Relaxed structures from a DFT study of In2O3 (Ia-3) with Sn on 6.25% of the In sites (1.9×10²¹ cm⁻³); periodic array of neutral dopants, site beside 6 O, at the undoped r2SCAN lattice

They can include metastable forms, forms that only their symmetry keeps from distorting, and reference structures, such as a clean host or a free molecule. Many lattices were held, and may come from another functional.

A doped cell (In15SnO24), relaxed in r2SCAN on the undoped crystal's lattice:
{"group": "R-3", "cell": {"a": 14.364, "c": 8.796}, "sites": [["In", "9e", 0, 0.5, 0], ["In", "18f", 0.0122, 0.7723, 0.0216], ["In", "18f", 0.0716, 0.1772, 0.6438], ["O", "18f", 0.0007, 0.2713, 0.7378], ["O", "18f", 0.0103, 0.4826, 0.7529], ["O", "18f", 0.0635, 0.1647, 0.3916], ["O", "18f", 0.0701, 0.9231, 0.8836], ["Sn", "3a", 0, 0, 0]]}

A doped cell (In15SnO24), relaxed in r2SCAN on the undoped crystal's lattice:
{"group": "C2", "cell": {"a": 14.364, "b": 10.157, "c": 10.157, "beta": 135.0}, "sites": [["In", "2a", 0, 0.467, 0], ["In", "2b", 0, 0.0328, 0.5], ["In", "2b", 0, 0.5332, 0.5], ["In", "4c", 0.0326, 0.2502, 0.7823], ["In", "4c", 0.0328, 0.7489, 0.2836], ["In", "4c", 0.2488, 0.4995, 0.9661], ["In", "4c", 0.2491, 0.2494, 0.7492], ["In", "4c", 0.2497, 0.0012, 0.5332], ["In", "4c", 0.25, 0.2499, 0.2516], ["O", "4c", 0.1055, 0.1132, 0.0137], ["O", "4c", 0.1093, 0.8819, 0.5112], ["O", "4c", 0.1097, 0.62, 0.2052], ["O", "4c", 0.1112, 0.3821, 0.7066], ["O", "4c", 0.1137, 0.8479, 0.9786], ["O", "4c", 0.1183, 0.1551, 0.4788], ["O", "4c", 0.1187, 0.3466, 0.26], ["O", "4c", 0.1207, 0.6553, 0.7616], ["O", "4c", 0.1491, 0.8971, 0.2763], ["O", "4c", 0.1536, 0.6092, 0.5218], ["O", "4c", 0.1542, 0.1098, 0.788], ["O", "4c", 0.1545, 0.3872, 0.0229], ["Sn", "2a", 0, 0.9655, 0]]}
